Crystal record: Mo3W3Ge2 (R32)

This crystal was modelled from Mo3Ge (Pm-3n) by making a 1 + 1 superlattice of Mo and W (111) planes.

Method
We optimised the atoms and lattice with plane-wave r2SCAN in VASP, keeping the symmetry. For comparison we relaxed it with PBEsol (Quantum ESPRESSO), the machine-learned potential PET-MAD-S 1.6 and LAK (VASP).

Computing times, on virtual CPUs of a shared Intel Xeon server
Method | k-points | One run
r2SCAN (VASP) | 8×8×8 | not given
r2SCAN (GPAW) | 8×8×8 | 1.8 min on 8 CPUs
PBEsol (Quantum ESPRESSO) | 8×8×8 | not given
r2SCAN-L (VASP) | 8×8×8 | not given
LAK (VASP) | 8×8×8 | not given
PET-MAD-S 1.6 | n/a | under 1 s on 1 CPU
PBEsol+DMFT (w2dynamics) | 8×8×8 | not given
One run is the wall time to compute the 8-atom cell from scratch, at fixed geometry with those k-points, plus any analysis of its bands, orbitals and charges, which differs between methods. DMFT's k-points and times are for primitive cells, which can have fewer atoms, and one run covers its bands and all the iterations of its loop.

The density of states is a broadened average over interpolated bands, and can be 20% or more from the value at the Fermi level itself.

Structure
The crystal is trigonal (R32). Its primitive cell in fractional coordinates:
a, b, c = 4.955, 4.955, 4.955 Å; α, β, γ = 89.99°, 90.01°, 90.01°
Ge 0.9971 0.0029 0.0029
Ge 0.5029 0.4971 0.4971
W 0.498 0.75 0.998
W 0.002 0.502 0.75
W 0.25 0.998 0.502
Mo 0.4984 0.25 0.9984
Mo 0.0016 0.5016 0.25
Mo 0.75 0.9984 0.5016

Properties
Property | r2SCAN | PBEsol | PET-MAD-S 1.6 | LAK
Formation energy (eV/atom) | 0.008 | −0.051 | 0.008 | 0.032
Volume per atom (Å³) | 15.20 | 14.93 | 15.14 | 15.57
Bulk modulus (GPa) | n/a | n/a | 221 | n/a
Density of states within 0.4 eV of E_F (states/eV per atom) | 0.46 | 0.47 | n/a | 0.46

It has no band gap in r2SCAN, and the states at the Fermi level are mainly Mo d and W d. Dynamical mean-field theory (PBEsol+DMFT in w2dynamics; U = 3.2 eV and J = 0.53 eV on Mo d) describes the paramagnet at 600 K. Such results depend on U and J. The paramagnet is a Fermi liquid. It has a mass enhancement of 1.1 and no large unscreened d moment.

Stability
At 0 K, PET-MAD-S 1.6 finds no imaginary vibration in a supercell of 64 atoms.